Relaxed structures: PdTe2

Biaxial strain was applied to PdTe2 in the (10-10) plane. Positive strain is tensile. The atoms and the rest of the lattice relaxed, so that the only stress is the imposed one.

PdTe2 (P-3m1), relaxed in r2SCAN (our DFT code):
{"group": "P-3m1", "cell": {"a": 4.066, "c": 5.261}, "sites": [["Pd", "1a", 0, 0, 0], ["Te", "2d", "1/3", "2/3", 0.2608]]}

PdTe2 (P-3m1), relaxed in PBEsol (Quantum ESPRESSO):
{"group": "P-3m1", "cell": {"a": 4.047, "c": 5.077}, "sites": [["Pd", "1a", 0, 0, 0], ["Te", "2d", "1/3", "2/3", 0.2701]]}

PdTe2 (P-3m1), relaxed in r2SCAN+SOC (our DFT code):
{"group": "P-3m1", "cell": {"a": 4.062, "c": 5.307}, "sites": [["Pd", "1a", 0, 0, 0], ["Te", "2d", "1/3", "2/3", 0.2593]]}

PdTe2 (P-3m1), relaxed in HSE06 (our DFT code):
{"group": "P-3m1", "cell": {"a": 4.064, "c": 5.129}, "sites": [["Pd", "1a", 0, 0, 0], ["Te", "2d", "1/3", "2/3", 0.261]]}

PdTe2 (P-3m1), -3% biaxial strain in the (10-10) plane, relaxed in r2SCAN (our DFT code):
{"group": "C2/m", "cell": {"a": 7.23, "b": 3.944, "c": 5.101, "beta": 90.02}, "sites": [["Pd", "2a", 0, 0, 0], ["Te", "4i", 0.1786, 0.5, 0.2681]]}

PdTe2 (P-3m1), -3% biaxial strain in the (10-10) plane, relaxed in PBEsol (Quantum ESPRESSO):
{"group": "C2/m", "cell": {"a": 7.234, "b": 3.926, "c": 4.922, "beta": 91.12}, "sites": [["Pd", "2a", 0, 0, 0], ["Te", "4i", 0.1735, 0.5, 0.7256]]}

PdTe2 (P-3m1), -3% biaxial strain in the (10-10) plane, relaxed in LDA (VASP):
{"group": "C2/m", "cell": {"a": 7.154, "b": 3.889, "c": 4.911, "beta": 91.18}, "sites": [["Pd", "2a", 0, 0, 0], ["Te", "4i", 0.1722, 0.5, 0.7277]]}

PdTe2 (P-3m1), -3% biaxial strain in the (10-10) plane, relaxed in r2SCAN+SOC (our DFT code):
{"group": "C2/m", "cell": {"a": 7.208, "b": 3.94, "c": 5.146, "beta": 90.2}, "sites": [["Pd", "2a", 0, 0, 0], ["Te", "4i", 0.1763, 0.5, 0.7328]]}

PdTe2 (P-3m1), -3% biaxial strain in the (10-10) plane, relaxed in HSE06 (our DFT code):
{"group": "C2/m", "cell": {"a": 7.211, "b": 3.94, "c": 4.977, "beta": 90.47}, "sites": [["Pd", "2a", 0, 0, 0], ["Te", "4i", 0.1762, 0.5, 0.7318]]}

PdTe2 (P-3m1), -1.5% biaxial strain in the (10-10) plane, relaxed in r2SCAN (our DFT code):
{"group": "C2/m", "cell": {"a": 7.13, "b": 4.005, "c": 5.18, "beta": 90.35}, "sites": [["Pd", "2a", 0, 0, 0], ["Te", "4i", 0.1746, 0.5, 0.265]]}

PdTe2 (P-3m1), -1.5% biaxial strain in the (10-10) plane, relaxed in PBEsol (Quantum ESPRESSO):
{"group": "C2/m", "cell": {"a": 7.125, "b": 3.987, "c": 4.998, "beta": 90.36}, "sites": [["Pd", "2a", 0, 0, 0], ["Te", "4i", 0.1719, 0.5, 0.7276]]}

PdTe2 (P-3m1), -1.5% biaxial strain in the (10-10) plane, relaxed in LDA (VASP):
{"group": "C2/m", "cell": {"a": 7.048, "b": 3.949, "c": 4.987, "beta": 90.4}, "sites": [["Pd", "2a", 0, 0, 0], ["Te", "4i", 0.1709, 0.5, 0.7299]]}

PdTe2 (P-3m1), -1.5% biaxial strain in the (10-10) plane, relaxed in r2SCAN+SOC (our DFT code):
{"group": "C2/m", "cell": {"a": 7.112, "b": 4.001, "c": 5.227, "beta": 90.39}, "sites": [["Pd", "2a", 0, 0, 0], ["Te", "4i", 0.1693, 0.5, 0.7366]]}

PdTe2 (P-3m1), -1.5% biaxial strain in the (10-10) plane, relaxed in HSE06 (our DFT code):
{"group": "C2/m", "cell": {"a": 7.114, "b": 4.001, "c": 5.055, "beta": 90.35}, "sites": [["Pd", "2a", 0, 0, 0], ["Te", "4i", 0.1703, 0.5, 0.7353]]}

PdTe2 (P-3m1), +1.5% biaxial strain in the (10-10) plane, relaxed in r2SCAN (our DFT code):
{"group": "C2/m", "cell": {"a": 6.972, "b": 4.127, "c": 5.339, "beta": 90.73}, "sites": [["Pd", "2a", 0, 0, 0], ["Te", "4i", 0.1663, 0.5, 0.2566]]}

PdTe2 (P-3m1), +1.5% biaxial strain in the (10-10) plane, relaxed in PBEsol (Quantum ESPRESSO):
{"group": "C2/m", "cell": {"a": 6.913, "b": 4.108, "c": 5.151, "beta": 90.44}, "sites": [["Pd", "2a", 0, 0, 0], ["Te", "4i", 0.1629, 0.5, 0.2677]]}

PdTe2 (P-3m1), +1.5% biaxial strain in the (10-10) plane, relaxed in LDA (VASP):
{"group": "C2/m", "cell": {"a": 6.849, "b": 4.069, "c": 5.14, "beta": 90.43}, "sites": [["Pd", "2a", 0, 0, 0], ["Te", "4i", 0.1632, 0.5, 0.2653]]}

PdTe2 (P-3m1), +1.5% biaxial strain in the (10-10) plane, relaxed in r2SCAN+SOC (our DFT code):
{"group": "C2/m", "cell": {"a": 6.964, "b": 4.122, "c": 5.387, "beta": 90.79}, "sites": [["Pd", "2a", 0, 0, 0], ["Te", "4i", 0.1666, 0.5, 0.2552]]}

PdTe2 (P-3m1), +1.5% biaxial strain in the (10-10) plane, relaxed in HSE06 (our DFT code):
{"group": "C2/m", "cell": {"a": 6.965, "b": 4.122, "c": 5.21, "beta": 90.66}, "sites": [["Pd", "2a", 0, 0, 0], ["Te", "4i", 0.1662, 0.5, 0.2577]]}

PdTe2 (P-3m1), +3% biaxial strain in the (10-10) plane, relaxed in r2SCAN (our DFT code):
{"group": "C2/m", "cell": {"a": 6.909, "b": 4.188, "c": 5.419, "beta": 91.53}, "sites": [["Pd", "2a", 0, 0, 0], ["Te", "4i", 0.1666, 0.5, 0.2522]]}

PdTe2 (P-3m1), +3% biaxial strain in the (10-10) plane, relaxed in PBEsol (Quantum ESPRESSO):
{"group": "C2/m", "cell": {"a": 6.826, "b": 4.169, "c": 5.228, "beta": 91.16}, "sites": [["Pd", "2a", 0, 0, 0], ["Te", "4i", 0.162, 0.5, 0.2651]]}

PdTe2 (P-3m1), +3% biaxial strain in the (10-10) plane, relaxed in LDA (VASP):
{"group": "C2/m", "cell": {"a": 6.765, "b": 4.129, "c": 5.217, "beta": 91.17}, "sites": [["Pd", "2a", 0, 0, 0], ["Te", "4i", 0.1624, 0.5, 0.2624]]}

PdTe2 (P-3m1), +3% biaxial strain in the (10-10) plane, relaxed in r2SCAN+SOC (our DFT code):
{"group": "C2/m", "cell": {"a": 6.898, "b": 4.183, "c": 5.468, "beta": 91.67}, "sites": [["Pd", "2a", 0, 0, 0], ["Te", "4i", 0.1671, 0.5, 0.251]]}

PdTe2 (P-3m1), +3% biaxial strain in the (10-10) plane, relaxed in HSE06 (our DFT code):
{"group": "C2/m", "cell": {"a": 6.896, "b": 4.183, "c": 5.287, "beta": 91.2}, "sites": [["Pd", "2a", 0, 0, 0], ["Te", "4i", 0.1652, 0.5, 0.2538]]}

PdTe2 (P-3m1), +3% biaxial strain in the (10-10) plane, other dimensions held, relaxed in r2SCAN (our DFT code):
{"group": "C2/m", "cell": {"a": 7.042, "b": 4.188, "c": 5.418, "beta": 90.0}, "sites": [["Pd", "2a", 0, 0, 0], ["Te", "4i", 0.1632, 0.5, 0.2488]]}

PdTe2 (P-3m1), +3% biaxial strain in the (10-10) plane, other dimensions held, relaxed in PBEsol (Quantum ESPRESSO):
{"group": "C2/m", "cell": {"a": 7.01, "b": 4.169, "c": 5.228, "beta": 90.0}, "sites": [["Pd", "2a", 0, 0, 0], ["Te", "4i", 0.1612, 0.5, 0.26]]}

PdTe2 (P-3m1), +3% biaxial strain in the (10-10) plane, other dimensions held, relaxed in LDA (VASP):
{"group": "C2/m", "cell": {"a": 6.944, "b": 4.129, "c": 5.216, "beta": 90.0}, "sites": [["Pd", "2a", 0, 0, 0], ["Te", "4i", 0.1617, 0.5, 0.2575]]}

PdTe2 (P-3m1), +3% biaxial strain in the (10-10) plane, other dimensions held, relaxed in r2SCAN+SOC (our DFT code):
{"group": "C2/m", "cell": {"a": 7.035, "b": 4.183, "c": 5.467, "beta": 90.0}, "sites": [["Pd", "2a", 0, 0, 0], ["Te", "4i", 0.1635, 0.5, 0.2475]]}

PdTe2 (P-3m1), +3% biaxial strain in the (10-10) plane, other dimensions held, relaxed in HSE06 (our DFT code):
{"group": "C2/m", "cell": {"a": 7.035, "b": 4.183, "c": 5.287, "beta": 90.0}, "sites": [["Pd", "2a", 0, 0, 0], ["Te", "4i", 0.1636, 0.5, 0.2505]]}
